Relaxed structures: SrCaW2S6

In SrCaW2S6, every Sr atom was replaced by Ba or Pb. Each began in the structure of SrCaW2S6, and the atoms and the lattice relaxed within its symmetry.

BaCaW2S6 (P4/mmm), held on the lattice of SrCaW2S6, relaxed in PBEsol (VASP):
{"group": "P4/mmm", "cell": {"a": 4.7, "c": 9.372}, "sites": [["Ba", "1c", 0.5, 0.5, 0], ["Ca", "1d", 0.5, 0.5, 0.5], ["S", "1a", 0, 0, 0], ["S", "1b", 0, 0, 0.5], ["S", "4i", 0, 0.5, 0.2637], ["W", "2g", 0, 0, 0.24]]}
